Crystal record: Ho2Ni15Ge2 (R-3m)

The starting structure is that of Ce2Fe15Ga2 (R-3m), with Ce replaced by Ho, Fe replaced by Ni, and Ga replaced by Ge.

VASP relaxed the atoms and the lattice in PBE, with PBE PAW potentials (Ni_pv, Ge_d, Ho_3), a 520 eV cutoff, Gaussian smearing of 0.1 eV and 4×4×4 k-points along the computed cell's own vectors. The spins are collinear and spin–orbit coupling is left out, so no moment has an orbital part. An atom's moment is the part within a sphere round it, so the atoms' moments needn't add up to the cell's.

Computing times, on virtual CPUs of a shared Intel Xeon server
Method | k-points | Work | Runs | Total CPU time
PBE (VASP) | 4×4×4 | 1 cell of 19 atoms, relaxed | 2 | 77 min
A total includes any relaxation, mostly from another method's geometry, and further runs for band edges, spin states, other properties or references, whose cells and meshes can differ.

The 4f electrons of Ho are frozen in the core, as in Ho³⁺, so no computed moment includes theirs. By Hund's rules the free ion has 10 μB, from spin and orbit together, and a crystal's field can lower that. The PBE formation energy is against the pure elements, each relaxed by the same method, and has no fitted corrections. In a test on known compounds, such values lay typically 0.05 eV per atom from measured enthalpies, and over 0.18 in one case of ten. It doesn't show whether the crystal is stable against other compounds.

The crystal is trigonal (R-3m). Its 19-atom cell in extended XYZ format, in Å:
19
Lattice="4.1544 2.3985 4.0669 -4.1544 2.3985 4.0669 0 -4.797 4.0669" pbc="T T T"
Ni 0 -2.399 2.033
Ni -2.077 1.199 2.033
Ni 2.077 1.199 2.033
Ni -1.631 2.399 4.067
Ni 2.893 0.213 4.067
Ni -1.262 -2.612 4.067
Ni 1.262 -2.612 4.067
Ni -2.893 0.213 4.067
Ni 1.631 2.399 4.067
Ni 0 -2.398 6.232
Ni -2.077 1.199 6.232
Ni 2.077 1.199 6.232
Ni 0 2.398 5.969
Ni 2.077 -1.199 5.969
Ni -2.077 -1.199 5.969
Ge 0 0 10.917
Ge 0 0 1.284
Ho 0 0 7.931
Ho 0 0 4.27

Spin moments in μB, without the 4f electrons of Ho, in the same order of atoms:
PBE: 0.27 0.27 0.27 0.32 0.32 0.32 0.32 0.32 0.32 0.30 0.30 0.30 0.30 0.30 0.30 0.00 0.00 −0.06 −0.06

Net spin moment of the 19-atom cell, without the 4f electrons of Ho: PBE gives 4.16 μB
Formation energy: PBE gives −0.239 eV/atom
Volume: PBE gives 12.80 Å³ per atom

In PBE the state given has parallel spins, and no gap or one of under 0.1 eV. Its spins started with sizes of 1.5 μB on Ni. The crystal was relaxed from a start with parallel spins. No other order was tried, so the true one is left open. The relaxation kept the symmetry of the atoms and their starting spins. Any distortions of under 0.02 Å were then averaged out.